Relaxed structures from a DFT study of Na on Pb's site in PbTiO3 (P4mm)

They can include metastable forms and reference structures, such as a clean host or a free molecule. Learned potentials proposed many of the starting structures, and made any amorphous part.

A periodic cell (NaO36Pb11Ti12, charge -1), relaxed in r2SCAN:
60
Lattice="7.6846 -3.8423 4.4826 3.8423 7.6846 -4.4826 -3.8423 7.6846 4.4826" pbc="T T T"
Na 3.838 7.69 -4.221
O 3.841 5.725 -2.749
Ti 5.736 5.789 -2.346
O 1.904 1.904 -0.593
O 1.917 5.779 -0.59
O 5.768 5.773 -0.584
O 1.925 9.604 -0.589
Pb -0.002 3.813 0.104
Pb 3.842 3.841 0.089
Pb 7.729 3.847 0.102
Pb 0.005 7.691 0.09
Pb 3.848 7.696 0.101
Pb 7.696 7.681 0.097
Pb 3.83 11.534 0.101
Pb -0.008 11.561 0.113
O 1.956 0 1.734
O 5.755 -0.009 1.678
O 3.847 1.935 1.654
O 7.682 1.904 1.654
O -0.002 1.955 1.726
O 1.93 3.848 1.651
O 5.77 3.846 1.665
O 9.561 3.844 1.733
O -0.005 5.763 1.673
O 3.848 5.766 1.665
O 7.687 5.773 1.657
O 1.92 7.688 1.67
O 5.767 7.694 1.675
O -0.004 9.604 1.684
O 3.848 9.607 1.683
O 1.924 11.527 1.672
Ti 1.894 1.893 2.118
Ti 5.764 1.92 2.108
Ti 9.631 1.954 2.129
Ti 9.634 5.743 2.132
Ti 1.921 5.756 2.111
Ti 5.777 5.764 2.111
Ti 1.919 9.612 2.126
Ti 5.777 9.615 2.136
O 5.785 -1.942 3.892
O 1.929 1.931 3.881
O 5.765 1.93 3.867
O 1.926 5.749 3.869
O -1.933 5.787 3.888
O 5.777 5.758 3.87
O 1.923 9.606 3.884
O 5.796 9.626 3.889
Pb 3.838 3.837 4.56
Pb -0.038 7.675 4.596
Pb 3.844 7.686 4.588
O 3.844 1.924 6.142
O 1.921 3.839 6.144
O 5.76 3.842 6.142
O 3.837 5.755 6.14
O 5.752 0.005 6.157
O 0.003 5.744 6.157
O 5.748 7.677 6.155
Ti 5.758 1.929 6.616
Ti 1.923 5.752 6.62
Ti 5.753 5.759 6.62

A periodic cell (NaO36Pb11Ti12, charge +1), relaxed in r2SCAN:
60
Lattice="7.6846 -3.8423 4.4826 3.8423 7.6846 -4.4826 -3.8423 7.6846 4.4826" pbc="T T T"
O 3.829 5.732 -2.836
Ti 5.684 5.697 -2.368
O 2.019 2.011 -0.617
O 1.923 5.733 -0.626
O 5.683 5.753 -0.608
O 1.955 9.557 -0.644
Pb 7.71 3.79 0.042
Pb 0.033 3.914 0.002
Pb 3.86 3.883 0.031
Pb -0.01 7.702 0.077
Pb 3.837 7.711 0.065
Pb 7.719 7.684 0.118
Pb 3.828 11.581 0.113
O 7.693 1.912 1.629
O 9.554 3.832 1.648
O 0.017 9.629 1.629
O 5.781 0.012 1.678
O 1.531 0.287 1.733
O 0.413 1.324 1.73
O 5.77 3.843 1.682
O 3.807 5.74 1.705
O 0.013 5.786 1.651
O 7.671 5.79 1.719
O 1.915 7.697 1.678
O 5.749 7.676 1.677
O 3.828 9.615 1.67
O 1.939 11.546 1.709
O 3.881 1.875 1.756
O 1.835 3.858 1.759
Ti 5.826 1.924 2.142
Ti 9.642 1.944 2.084
Ti 9.494 5.69 2.086
Ti 5.703 5.758 2.132
Ti 1.913 9.597 2.119
Ti 5.758 9.612 2.084
Ti 1.897 5.809 2.157
Ti 2.109 2.093 2.303
O 5.775 9.631 3.841
O 5.794 -1.914 3.943
O 5.863 1.873 3.906
O -1.902 5.793 3.913
O 1.847 5.836 3.917
O 5.74 5.761 3.891
O 1.879 9.593 3.882
O 2.003 1.992 4.069
Na 7.557 11.38 4.425
Pb 0.041 7.724 4.519
Pb 7.626 7.71 4.514
Pb 3.856 7.678 4.573
Pb 3.876 3.89 4.672
O 5.756 7.692 6.097
O 5.945 -0.093 6.178
O 3.89 1.88 6.186
O 5.776 3.841 6.193
O 1.869 3.898 6.192
O 3.828 5.768 6.208
O -0.104 5.951 6.209
Ti 5.794 1.922 6.642
Ti 5.78 5.787 6.62
Ti 1.918 5.798 6.669

A periodic cell (NaO69Pb22Ti23, charge -1), relaxed in r2SCAN:
115
Lattice="-11.5269 3.8423 0 0 -11.5269 4.4826 -3.8423 7.6846 8.9651" pbc="T T T"
Na -11.532 3.844 0.276
O -3.84 -1.936 1.679
O -9.596 0 1.683
O -5.756 -0.003 1.687
O -1.956 0 1.749
O -11.526 1.887 1.749
O -7.684 1.912 1.678
O -3.844 1.931 1.677
O -9.573 3.844 1.747
Ti -9.606 -1.915 2.138
Ti -5.754 -1.921 2.133
Ti -1.892 -1.893 2.147
Ti -9.631 1.949 2.148
Ti -5.763 1.923 2.132
Ti -1.895 1.897 2.144
O -9.647 -5.802 3.907
O -5.762 -5.762 3.897
O -1.924 -5.754 3.898
O -9.603 -1.911 3.895
O -5.756 -1.918 3.891
O -1.92 -1.921 3.911
O -9.602 1.922 3.912
O -5.763 1.927 3.892
O -1.923 1.928 3.909
O -9.603 5.767 3.906
Pb -7.741 -7.687 4.604
Pb -3.844 -7.693 4.599
Pb -11.53 -3.893 4.599
Pb -7.697 -3.849 4.593
Pb -3.84 -3.838 4.579
Pb -11.525 0 4.583
Pb -7.686 0.008 4.582
Pb -3.835 0.006 4.58
Pb -11.523 3.848 4.591
Pb -3.84 3.844 4.59
Pb -7.683 3.853 4.595
O -5.771 -7.682 6.162
O -1.933 -7.686 6.155
O -3.848 -5.758 6.157
O -11.529 -5.728 6.227
O -7.689 -5.75 6.154
O -9.598 -3.842 6.154
O -5.762 -3.838 6.155
O -1.922 -3.845 6.16
O -11.528 -1.925 6.166
O -7.685 -1.917 6.156
O -3.843 -1.919 6.16
O -9.605 -0.003 6.164
O -5.762 0.004 6.161
O -11.525 1.921 6.167
O -7.682 1.923 6.168
O -3.842 1.921 6.169
O -13.448 3.845 6.168
O -9.604 3.843 6.173
O -5.759 3.849 6.183
O -11.527 5.767 6.175
O -7.678 5.769 6.186
O -13.454 7.692 6.186
Ti -9.635 -5.79 6.623
Ti -5.776 -5.764 6.606
Ti -1.922 -5.773 6.606
Ti -9.609 -1.931 6.614
Ti -5.766 -1.917 6.608
Ti -1.921 -1.922 6.607
Ti -9.604 1.918 6.618
Ti -5.762 1.925 6.625
Ti -13.449 5.768 6.627
Ti -9.602 5.765 6.629
Ti -5.747 5.778 6.644
O -5.772 -5.763 8.365
O -13.45 -1.929 8.365
O -9.607 -1.932 8.373
O -5.767 -1.922 8.365
O -13.45 1.915 8.366
O -9.609 1.911 8.376
O -5.767 1.91 8.381
O -13.448 5.752 8.383
O -9.609 5.756 8.385
O -5.723 5.796 8.395
O -13.487 9.641 8.395
Pb -11.534 -3.842 9.08
Pb -7.69 -3.846 9.075
Pb -3.846 -3.843 9.06
Pb -11.531 -0.006 9.08
Pb -7.679 -0.011 9.087
Pb -3.844 0.004 9.084
Pb -11.534 3.833 9.087
Pb -7.675 3.845 9.089
Pb -3.842 3.894 9.095
Pb -11.529 7.692 9.092
Pb -7.63 7.686 9.091
O -3.843 -5.761 10.636
O -5.763 -3.844 10.636
O -3.845 -1.926 10.635
O -13.453 -0.002 10.634
O -7.687 1.912 10.65
O -9.609 3.834 10.648
O -5.772 3.84 10.645
O -11.524 5.756 10.648
O -9.608 -3.842 10.655
O -11.534 -1.918 10.668
O -7.681 -1.927 10.667
O -9.606 -0.006 10.65
O -5.759 -0.007 10.664
O -11.536 1.911 10.664
O -3.842 1.923 10.655
O -13.453 3.835 10.663
Ti -13.463 -1.907 11.127
Ti -9.608 -1.923 11.117
Ti -5.751 -1.936 11.125
Ti -13.466 1.907 11.121
Ti -9.61 1.917 11.107
Ti -5.761 1.926 11.106
O -5.727 -1.963 12.876
O -9.608 -1.926 12.87

A periodic cell (NaO36Pb11Ti12, charge -1), relaxed in HSE06:
60
Lattice="7.6846 -3.8423 4.4826 3.8423 7.6846 -4.4826 -3.8423 7.6846 4.4826" pbc="T T T"
Na 3.839 7.687 -4.205
O 3.84 5.729 -2.754
Ti 5.733 5.792 -2.338
O 1.891 1.894 -0.625
O 1.915 5.774 -0.619
O 5.768 5.769 -0.616
O 1.922 9.604 -0.621
Pb -0.004 3.804 0.145
Pb 3.838 3.839 0.122
Pb 7.736 3.846 0.138
Pb 0.005 7.69 0.124
Pb 3.847 7.697 0.127
Pb 7.695 7.679 0.128
Pb 3.828 11.533 0.134
Pb -0.006 11.57 0.155
O 3.847 1.932 1.649
O 1.93 3.848 1.649
O 1.955 -0.001 1.722
O 5.757 -0.01 1.674
O 7.682 1.905 1.652
O 0 1.951 1.719
O 5.77 3.847 1.66
O 9.566 3.843 1.723
O -0.007 5.762 1.674
O 3.848 5.767 1.661
O 7.687 5.775 1.655
O 1.922 7.688 1.666
O 5.767 7.696 1.673
O -0.005 9.603 1.682
O 3.847 9.605 1.681
O 1.926 11.525 1.67
Ti 1.893 1.89 2.126
Ti 5.764 1.921 2.115
Ti 9.634 1.956 2.14
Ti 9.639 5.74 2.137
Ti 1.92 5.757 2.118
Ti 5.778 5.765 2.119
Ti 1.918 9.613 2.136
Ti 5.778 9.621 2.145
O 1.929 1.93 3.849
O 5.766 1.928 3.834
O 1.927 5.75 3.835
O 5.778 5.76 3.837
O 5.793 -1.951 3.857
O -1.944 5.793 3.858
O 1.924 9.606 3.853
O 5.805 9.635 3.857
Pb 3.839 3.838 4.591
Pb -0.046 7.677 4.627
Pb 3.849 7.689 4.624
O 3.843 1.926 6.135
O 1.923 3.841 6.136
O 5.759 3.843 6.136
O 3.837 5.756 6.135
O 5.749 0.008 6.154
O 0.004 5.746 6.154
O 5.747 7.676 6.155
Ti 5.754 1.932 6.628
Ti 1.926 5.751 6.626
Ti 5.752 5.757 6.627

A periodic cell (NaO36Pb11Ti12, net moment 1 μB), relaxed in HSE06:
60
Lattice="7.6846 -3.8423 4.4826 3.8423 7.6846 -4.4826 -3.8423 7.6846 4.4826" pbc="T T T"
Na 3.831 7.683 -4.199
O 3.843 5.723 -2.753
Ti 5.735 5.792 -2.338
O 1.899 1.927 -0.62
O 1.913 5.735 -0.616
O 5.78 5.753 -0.614
O 1.923 9.646 -0.62
Pb 3.853 3.839 0.135
Pb 7.745 3.845 0.147
Pb 0 7.691 0.126
Pb 3.834 7.697 0.136
Pb 7.689 7.68 0.137
Pb 0 3.804 0.163
Pb 3.841 11.533 0.151
Pb -0.002 11.567 0.175
O 3.85 1.931 1.64
O 7.688 1.9 1.643
O 1.935 3.846 1.644
O 7.693 5.78 1.642
O 1.957 -0.002 1.726
O 5.756 -0.01 1.653
O 0.002 1.957 1.716
O 5.781 3.847 1.671
O 9.568 3.844 1.745
O -0.002 5.754 1.665
O 3.852 5.765 1.652
O 1.922 7.689 1.669
O 5.765 7.697 1.651
O -0.002 9.612 1.677
O 3.853 9.609 1.673
O 1.931 11.526 1.664
Ti 1.894 1.895 2.124
Ti 5.768 1.916 2.109
Ti 9.634 1.95 2.142
Ti 9.639 5.744 2.136
Ti 1.923 5.756 2.118
Ti 5.781 5.771 2.115
Ti 1.922 9.615 2.136
Ti 5.784 9.614 2.143
O 1.938 1.948 3.849
O 5.774 1.9 3.83
O 1.932 5.733 3.836
O 5.79 5.788 3.834
O 5.796 -1.92 3.857
O -1.933 5.751 3.859
O 1.932 9.624 3.854
O 5.813 9.606 3.859
Pb 3.843 3.838 4.596
Pb -0.059 7.676 4.635
Pb 3.845 7.688 4.627
O 5.752 0.008 6.13
O 3.848 1.921 6.128
O 0.009 5.745 6.146
O 3.843 5.761 6.129
O 5.749 7.677 6.138
O 1.934 3.84 6.152
O 5.767 3.842 6.156
Ti 5.758 1.924 6.625
Ti 1.93 5.758 6.623
Ti 5.753 5.76 6.63

A periodic cell (NaO36Pb11Ti12, charge +1), relaxed in HSE06:
60
Lattice="7.6846 -3.8423 4.4826 3.8423 7.6846 -4.4826 -3.8423 7.6846 4.4826" pbc="T T T"
O 3.837 5.739 -2.829
Ti 5.687 5.674 -2.355
O 1.997 1.992 -0.655
O 1.927 5.749 -0.657
O 1.94 9.56 -0.668
O 5.676 5.734 -0.632
Pb 0.016 3.919 0.037
Pb 7.708 3.785 0.079
Pb 3.871 3.886 0.079
Pb -0.015 7.704 0.11
Pb 3.838 7.723 0.093
Pb 7.693 7.706 0.146
Pb -0.063 11.552 0.075
Pb 3.84 11.565 0.14
O 7.695 1.916 1.628
O 9.553 3.852 1.648
O 0.011 5.783 1.647
O 0.016 9.622 1.639
O 5.781 0.012 1.678
O 1.588 0.294 1.737
O 0.496 1.273 1.725
O 5.766 3.848 1.683
O 3.803 5.744 1.696
O 7.647 5.791 1.722
O 1.912 7.696 1.677
O 5.746 7.678 1.676
O 3.827 9.621 1.673
O 1.927 11.536 1.709
O 3.896 1.889 1.752
O 1.842 3.857 1.753
Ti 5.828 1.927 2.148
Ti 9.647 1.959 2.096
Ti 9.447 5.702 2.101
Ti 5.689 5.759 2.149
Ti 1.908 9.589 2.132
Ti 5.758 9.614 2.093
Ti 1.895 5.809 2.16
Ti 2.127 2.097 2.309
O 5.789 9.647 3.81
O 5.8 -1.926 3.898
O 5.873 1.87 3.875
O -1.915 5.799 3.864
O 1.843 5.84 3.882
O 5.73 5.766 3.869
O 1.882 9.594 3.858
O 2.012 1.999 4.05
Na 7.565 11.383 4.426
Pb 0.042 7.707 4.559
Pb 3.849 7.675 4.606
Pb 3.873 3.892 4.68
O 5.758 7.701 6.101
O 5.931 -0.105 6.157
O 3.887 1.881 6.177
O 5.77 3.839 6.178
O 1.876 3.897 6.184
O 3.827 5.771 6.194
O -0.111 5.931 6.195
Ti 5.789 1.927 6.637
Ti 5.779 5.788 6.623
Ti 1.924 5.795 6.667

A periodic cell (NaO36Pb11Ti12, charge +1), relaxed in DD-RSH-CAM:
60
Lattice="7.6846 -3.8423 4.4826 3.8423 7.6846 -4.4826 -3.8423 7.6846 4.4826" pbc="T T T"
O 3.837 5.773 -2.812
Ti 5.686 5.686 -2.337
O 2.006 1.979 -0.678
O 1.914 5.769 -0.665
O 1.906 9.565 -0.659
O 5.667 5.71 -0.623
Pb -0.012 3.941 0.046
Pb 7.723 3.781 0.076
Pb 3.892 3.883 0.091
Pb -0.008 7.721 0.13
Pb 3.805 7.728 0.109
Pb 7.653 7.715 0.149
Pb -0.069 11.589 0.101
Pb 3.818 11.582 0.157
O 7.702 1.941 1.624
O 0.003 5.775 1.642
O 0.006 9.629 1.639
O 5.791 0.021 1.679
O 0.668 1.052 1.734
O 5.764 3.853 1.695
O 9.543 3.888 1.658
O 3.783 5.739 1.69
O 7.604 5.812 1.735
O 1.903 7.697 1.677
O 5.718 7.686 1.665
O 3.816 9.635 1.659
O 1.911 11.545 1.695
O 1.809 0.175 1.787
O 3.919 1.92 1.767
O 1.828 3.824 1.786
Ti 9.648 1.981 2.102
Ti 9.369 5.718 2.123
Ti 5.666 5.764 2.146
Ti 1.9 9.602 2.118
Ti 5.745 9.617 2.065
Ti 5.835 1.933 2.153
Ti 1.882 5.797 2.156
Ti 2.152 2.074 2.308
O -1.921 5.813 3.833
O 1.883 9.619 3.831
O 5.779 9.663 3.774
O 5.808 -1.923 3.873
O 5.893 1.854 3.869
O 1.842 5.839 3.863
O 5.702 5.782 3.855
O 2.016 1.978 4.035
Na 7.549 11.371 4.462
Pb 0.04 7.702 4.582
Pb 3.85 7.692 4.621
Pb 3.871 3.914 4.691
O 5.763 7.724 6.116
O 5.915 -0.124 6.154
O 3.883 1.875 6.152
O 5.761 3.841 6.17
O 1.889 3.898 6.156
O 3.829 5.779 6.179
O -0.093 5.891 6.193
Ti 5.78 1.941 6.619
Ti 5.784 5.799 6.612
Ti 1.926 5.799 6.653

A periodic cell (NaO36Pb11Ti12, charge -1), relaxed in DD-RSH-CAM:
60
Lattice="7.6846 -3.8423 4.4826 3.8423 7.6846 -4.4826 -3.8423 7.6846 4.4826" pbc="T T T"
Na 3.838 7.687 -4.177
O 3.84 5.727 -2.753
Ti 5.731 5.794 -2.34
O 1.893 1.895 -0.642
O 1.914 5.773 -0.633
O 5.768 5.769 -0.63
O 1.923 9.604 -0.636
Pb 3.838 3.839 0.139
Pb 0.005 7.689 0.139
Pb 3.848 7.696 0.139
Pb 7.695 7.678 0.145
Pb -0.004 3.801 0.162
Pb 7.739 3.847 0.155
Pb 3.828 11.534 0.151
Pb -0.006 11.574 0.172
O 3.847 1.931 1.65
O 1.959 -0.001 1.722
O 5.758 -0.009 1.674
O 7.682 1.906 1.654
O 0 1.955 1.719
O 1.93 3.848 1.651
O 5.771 3.847 1.66
O 9.564 3.843 1.723
O -0.006 5.762 1.673
O 3.848 5.768 1.66
O 7.687 5.775 1.657
O 1.923 7.689 1.666
O 5.767 7.695 1.672
O -0.004 9.604 1.682
O 3.847 9.605 1.68
O 1.927 11.525 1.672
Ti 1.891 1.889 2.124
Ti 5.764 1.922 2.113
Ti 9.635 1.957 2.139
Ti 9.641 5.738 2.134
Ti 1.92 5.757 2.115
Ti 5.777 5.765 2.116
Ti 1.918 9.612 2.134
Ti 5.777 9.62 2.14
O 5.791 -1.949 3.84
O 1.93 1.93 3.834
O 5.765 1.928 3.819
O 1.927 5.75 3.82
O -1.942 5.791 3.842
O 5.777 5.759 3.821
O 1.924 9.606 3.838
O 5.802 9.633 3.841
Pb 3.838 3.838 4.606
Pb -0.05 7.677 4.644
Pb 3.85 7.69 4.641
O 3.843 1.927 6.137
O 1.924 3.841 6.138
O 5.759 3.842 6.137
O 3.838 5.757 6.137
O 5.749 0.008 6.155
O 0.004 5.747 6.154
O 5.747 7.676 6.155
Ti 5.755 1.931 6.624
Ti 1.925 5.752 6.622
Ti 5.753 5.757 6.623

A periodic cell (NaO36Pb11Ti12, net moment 1 μB), relaxed in DD-RSH-CAM:
60
Lattice="7.6846 -3.8423 4.4826 3.8423 7.6846 -4.4826 -3.8423 7.6846 4.4826" pbc="T T T"
Na 3.831 7.684 -4.169
O 3.843 5.719 -2.753
Ti 5.734 5.793 -2.34
O 1.902 1.927 -0.636
O 1.912 5.736 -0.629
O 5.781 5.754 -0.628
O 1.924 9.645 -0.634
Pb 0 7.691 0.142
Pb 0 3.8 0.18
Pb 3.851 3.839 0.15
Pb 7.747 3.845 0.167
Pb 3.836 7.697 0.151
Pb 7.691 7.68 0.153
Pb 3.84 11.534 0.168
Pb -0.002 11.571 0.192
O 3.85 1.931 1.641
O 7.688 1.9 1.644
O 1.934 3.846 1.644
O 7.692 5.78 1.642
O 1.961 -0.002 1.727
O 5.758 -0.01 1.654
O 0.002 1.962 1.716
O 5.781 3.847 1.669
O 9.565 3.844 1.745
O -0.001 5.754 1.663
O 3.852 5.765 1.651
O 1.923 7.689 1.669
O 5.767 7.696 1.651
O -0.001 9.613 1.675
O 3.852 9.609 1.672
O 1.93 11.526 1.664
Ti 1.893 1.894 2.122
Ti 5.768 1.917 2.107
Ti 9.635 1.951 2.14
Ti 9.64 5.742 2.134
Ti 1.923 5.756 2.115
Ti 5.78 5.77 2.112
Ti 1.922 9.615 2.134
Ti 5.783 9.614 2.139
O 5.793 -1.919 3.841
O 1.938 1.947 3.834
O 5.774 1.9 3.815
O 1.931 5.733 3.821
O -1.93 5.75 3.842
O 5.791 5.786 3.819
O 1.932 9.623 3.839
O 5.81 9.606 3.842
Pb 3.841 3.838 4.612
Pb 3.847 7.688 4.643
Pb -0.061 7.676 4.655
O 5.753 0.008 6.13
O 3.848 1.921 6.128
O 0.008 5.745 6.146
O 3.843 5.761 6.13
O 5.751 7.678 6.138
O 1.933 3.84 6.152
O 5.767 3.842 6.157
Ti 5.758 1.923 6.621
Ti 1.929 5.758 6.62
Ti 5.753 5.761 6.626

A periodic cell (NaO36Pb11Ti12, charge +1), relaxed in HSE06:
60
Lattice="7.6846 -3.8423 4.4826 3.8423 7.6846 -4.4826 -3.8423 7.6846 4.4826" pbc="T T T"
O 3.84 5.778 -2.818
Ti 5.692 5.699 -2.339
O 1.994 1.969 -0.654
O 1.917 5.773 -0.653
O 5.681 5.713 -0.614
O 1.923 9.577 -0.648
Pb -0.01 3.942 0.024
Pb 7.714 3.788 0.07
Pb 3.885 3.878 0.074
Pb -0.013 7.719 0.114
Pb 3.812 7.729 0.091
Pb 7.659 7.716 0.136
Pb -0.062 11.578 0.094
Pb 3.822 11.584 0.144
O 7.703 1.939 1.625
O 0.003 5.784 1.638
O 0.004 9.627 1.642
O 5.785 0.022 1.682
O 0.644 1.031 1.724
O 5.768 3.857 1.691
O 9.558 3.891 1.651
O 3.78 5.728 1.692
O 7.614 5.819 1.738
O 1.906 7.7 1.678
O 5.718 7.684 1.669
O 3.82 9.636 1.667
O 1.909 11.547 1.69
O 1.799 0.155 1.774
O 3.914 1.922 1.753
O 1.803 3.824 1.773
Ti 5.834 1.935 2.149
Ti 9.65 1.981 2.103
Ti 9.391 5.726 2.119
Ti 5.666 5.765 2.148
Ti 1.903 9.605 2.122
Ti 5.747 9.617 2.082
Ti 1.88 5.801 2.152
Ti 2.137 2.072 2.302
O 1.885 9.627 3.849
O 5.778 9.662 3.802
O 5.811 -1.923 3.893
O 5.878 1.863 3.879
O -1.918 5.811 3.852
O 1.846 5.833 3.874
O 5.705 5.78 3.869
O 2.011 1.98 4.043
Na 7.539 11.372 4.405
Pb 0.032 7.704 4.565
Pb 3.85 7.688 4.609
Pb 3.868 3.91 4.678
O 5.758 7.72 6.122
O 5.94 -0.116 6.154
O 3.883 1.866 6.167
O 5.761 3.839 6.177
O 1.892 3.894 6.171
O 3.827 5.781 6.187
O -0.087 5.898 6.197
Ti 5.782 1.936 6.625
Ti 5.777 5.795 6.621
Ti 1.921 5.798 6.662
